Relaxed structures: SnO

One point defect at a time was put into SnO: Sn vacancy; H interstitial. The perfect cell has 32 atoms. Its lattice was held, and the atoms relaxed.

A neutral Sn vacancy in SnO (P4/nmm), 32-atom cell, relaxed in PBE+D3(BJ) (VASP):
{"group": "I4mm", "cell": {"a": 10.856, "c": 9.495}, "sites": [["O", "8c", 0.1255, 0.1255, 0.6298], ["O", "8c", 0.1358, 0.1358, 0.1342], ["O", "16e", 0.122, 0.3772, 0.6203], ["Sn", "2a", 0, 0, 0.5093], ["Sn", "4b", 0, 0.5, 0.4996], ["Sn", "8c", 0.2481, 0.2481, 0.0055], ["Sn", "8d", 0, 0.2426, 0.2408], ["Sn", "8d", 0, 0.2563, 0.7464]]}

A neutral H interstitial in SnO (P4/nmm), 32-atom cell, relaxed in PBE+D3(BJ) (VASP):
33
Lattice="7.6763 0 4.7475 0 7.6763 4.7475 0 -7.6763 4.7475" pbc="T T T"
Sn 0.004 1.88 1.179
Sn 5.757 -0.013 3.57
Sn 1.931 0.078 3.552
O 1.648 -1.933 4.624
O 0.052 3.805 4.723
O 3.837 -3.738 4.803
O 3.837 -0.128 4.803
O 5.729 1.848 4.755
O 1.959 1.896 4.763
O 3.863 3.808 4.755
H 2.256 -1.933 5.398
Sn 3.845 -5.738 5.941
Sn 0.004 1.931 5.926
Sn 3.845 1.872 5.941
Sn 0.137 5.744 5.912
Sn 4.309 -1.933 6.143
Sn 1.952 -3.868 8.292
Sn 5.762 -3.916 8.333
Sn 1.952 0.003 8.292
Sn 5.762 0.05 8.333
Sn 1.931 3.733 8.3
Sn 5.757 3.824 8.318
O 1.966 -1.933 9.437
O 5.741 -1.933 9.448
O 7.627 -3.917 9.502
O 0.052 0.005 9.471
O 3.863 0.003 9.503
O 7.627 0.052 9.502
O 1.959 1.915 9.51
O 5.729 1.962 9.503
O 5.904 5.744 9.508
Sn 3.839 -1.933 10.656
Sn 7.48 -1.933 10.697
